Crystal record: LaScAl2O6 (P-3m1)

LaScAl2O6 was built from LaYAl2O6 (P-3m1; itself made from YAlO3 by substitution) by replacing Y by Sc.

How was it computed?
We optimised the atoms and lattice with plane-wave PBE in VASP, keeping the symmetry. For comparison we relaxed it with the machine-learned potential MACE-MPA-0.

Computing times, on virtual CPUs of a shared server
Method | k-points | One run
PBE (VASP) | 8×8×2 | 83 s on 1 CPU
MACE-MPA-0 | n/a | under 1 s on 1 CPU
One run is the wall time to compute the 10-atom cell from scratch, at fixed geometry with those k-points, plus any analysis of its bands, orbitals and charges, which differs between methods.

A machine-learned potential finds that this structure, once disturbed, distorts and gains at least 14 meV per atom.

Where are the atoms?
data_LaScAl2O6
_symmetry_space_group_name_H-M 'P-3m1'
_symmetry_Int_Tables_number 164
_cell_length_a 3.481
_cell_length_b 3.481
_cell_length_c 11.545
_cell_angle_alpha 90
_cell_angle_beta 90
_cell_angle_gamma 120
loop_
_atom_site_label
_atom_site_fract_x
_atom_site_fract_y
_atom_site_fract_z
O1 0.3333 0.6667 0.0778
O2 0.3333 0.6667 0.3931
O3 0 0 0.2336
Al1 0.3333 0.6667 0.2342
Sc1 0 0 0
La1 0 0 0.5

La has 6 O at 2.36 Å; Sc has 8 O at 2.20 to 2.70 Å; Al has 5 O at 1.81 to 2.01 Å.

What does the calculation predict?
Property | PBE | MACE-MPA-0
Band gap (eV) | 3.50 | n/a
Formation energy (eV/atom) | −3.105 | −3.255
Volume per atom (Å³) | 12.12 | 12.01
Bulk modulus (GPa) | n/a | 154
Harmonic-mean electron mass (m_e) | 0.413 | n/a
Harmonic-mean hole mass (m_e) | 1.75 | n/a

In PBE the gap is indirect; the valence edge is mainly O p; the conduction edge is mainly O s and Al s.

What is known of its stability?
At 0 K, MACE-MPA-0 finds it unstable, with imaginary vibration in a supercell of 40 atoms (down to 109i cm⁻¹).